Relaxed structures: CuGe2As3

Films of CuGe2As3 with (010) faces were cut to different thicknesses. Each has the bulk's composition, and bare surfaces. Indices refer to the conventional cell of the ordered crystal (Imm2). The in-plane lattice was held at the bulk's, and all atoms relaxed.

The (010) surface of CuGe2As3 (Imm2), 5.9 Å film, relaxed in r2SCAN:
6
Lattice="3.9694 0 0 0 5.6217 0 0 0 16.8749" pbc="T T F"
As 1.985 1.388 6.211
Ge 0 0.196 6.992
Cu 1.985 2.365 8.437
As 0 3.822 8.437
Ge 0 0.196 9.883
As 1.985 1.388 10.664

The (010) surface of CuGe2As3 (Imm2), 5.9 Å film, relaxed in PBEsol:
6
Lattice="3.9615 0 0 0 5.6041 0 0 0 16.8749" pbc="T T F"
As 1.981 1.412 6.213
Ge 0 0.208 7.016
Cu 1.981 2.317 8.437
As 0 3.767 8.437
Ge 0 0.208 9.859
As 1.981 1.412 10.661

The (010) surface of CuGe2As3 (Imm2), 5.9 Å film, relaxed in r2SCAN+SOC:
6
Lattice="3.9702 0 0 0 5.6207 0 0 0 16.8749" pbc="T T F"
As 1.985 1.388 6.211
Ge 0 0.196 6.992
Cu 1.985 2.365 8.437
As 0 3.82 8.437
Ge 0 0.196 9.883
As 1.985 1.388 10.663

The (010) surface of CuGe2As3 (Imm2), 11.8 Å film, relaxed in r2SCAN:
12
Lattice="3.9694 0 0 0 5.6217 0 0 0 22.7837" pbc="T T F"
As 1.985 1.433 6.13
Ge 0 0.356 7.016
Cu 1.985 2.614 8.269
As 0 3.968 8.391
As 1.985 1.26 10.264
Ge 0 5.346 10.403
Ge 1.985 2.535 12.38
As 0 4.071 12.52
As 1.985 1.157 14.392
Cu 0 5.424 14.515
Ge 1.985 3.167 15.767
As 0 4.244 16.653

The (010) surface of CuGe2As3 (Imm2), 11.8 Å film, relaxed in PBEsol:
12
Lattice="3.9615 0 0 0 5.6041 0 0 0 22.7837" pbc="T T F"
As 1.981 1.442 6.126
Ge 0 0.405 7.092
Cu 1.981 2.581 8.259
As 0 3.928 8.398
As 1.981 1.255 10.243
Ge 0 5.318 10.411
Ge 1.981 2.516 12.373
As 0 4.057 12.541
As 1.981 1.126 14.386
Cu 0 5.384 14.524
Ge 1.981 3.207 15.692
As 0 4.244 16.658

The (010) surface of CuGe2As3 (Imm2), 11.8 Å film, relaxed in r2SCAN+SOC:
12
Lattice="3.9702 0 0 0 5.6207 0 0 0 22.7837" pbc="T T F"
As 1.985 1.434 6.132
Ge 0 0.355 7.017
Cu 1.985 2.614 8.27
As 0 3.967 8.392
As 1.985 1.26 10.264
Ge 0 5.345 10.404
Ge 1.985 2.535 12.38
As 0 4.07 12.52
As 1.985 1.156 14.391
Cu 0 5.424 14.514
Ge 1.985 3.165 15.767
As 0 4.244 16.652

The (010) surface of CuGe2As3 (Imm2), 17.7 Å film, relaxed in r2SCAN:
18
Lattice="3.9694 0 0 0 5.6217 0 0 0 28.6925" pbc="T T F"
As 1.985 1.495 6.138
Ge 0 0.401 7
Cu 1.985 2.665 8.281
As 0 4.015 8.37
As 1.985 1.311 10.28
Ge 0 5.392 10.373
Ge 1.985 2.583 12.395
As 0 4.089 12.466
As 1.985 1.134 14.346
Cu 0 5.516 14.346
As 0 4.089 16.226
Ge 1.985 2.583 16.298
Ge 0 5.392 18.319
As 1.985 1.311 18.412
As 0 4.015 20.322
Cu 1.985 2.665 20.411
Ge 0 0.401 21.692
As 1.985 1.495 22.555

The (010) surface of CuGe2As3 (Imm2), 17.7 Å film, relaxed in PBEsol:
18
Lattice="3.9615 0 0 0 5.6041 0 0 0 28.6925" pbc="T T F"
As 1.981 1.511 6.135
Ge 0 0.466 7.09
Cu 1.981 2.632 8.28
As 0 3.979 8.372
As 1.981 1.305 10.267
Ge 0 5.362 10.379
Ge 1.981 2.566 12.393
As 0 4.074 12.484
As 1.981 1.106 14.346
Cu 0 5.493 14.346
As 0 4.074 16.208
Ge 1.981 2.566 16.299
Ge 0 5.362 18.313
As 1.981 1.305 18.425
As 0 3.979 20.32
Cu 1.981 2.632 20.413
Ge 0 0.466 21.603
As 1.981 1.511 22.558

The (010) surface of CuGe2As3 (Imm2), 17.7 Å film, relaxed in r2SCAN+SOC:
18
Lattice="3.9702 0 0 0 5.6207 0 0 0 28.6925" pbc="T T F"
As 1.985 1.494 6.137
Ge 0 0.401 7
Cu 1.985 2.664 8.281
As 0 4.014 8.37
As 1.985 1.311 10.28
Ge 0 5.392 10.373
Ge 1.985 2.583 12.395
As 0 4.089 12.466
As 1.985 1.133 14.346
Cu 0 5.515 14.346
As 0 4.089 16.226
Ge 1.985 2.583 16.298
Ge 0 5.392 18.32
As 1.985 1.311 18.412
As 0 4.014 20.322
Cu 1.985 2.664 20.412
Ge 0 0.401 21.692
As 1.985 1.494 22.555
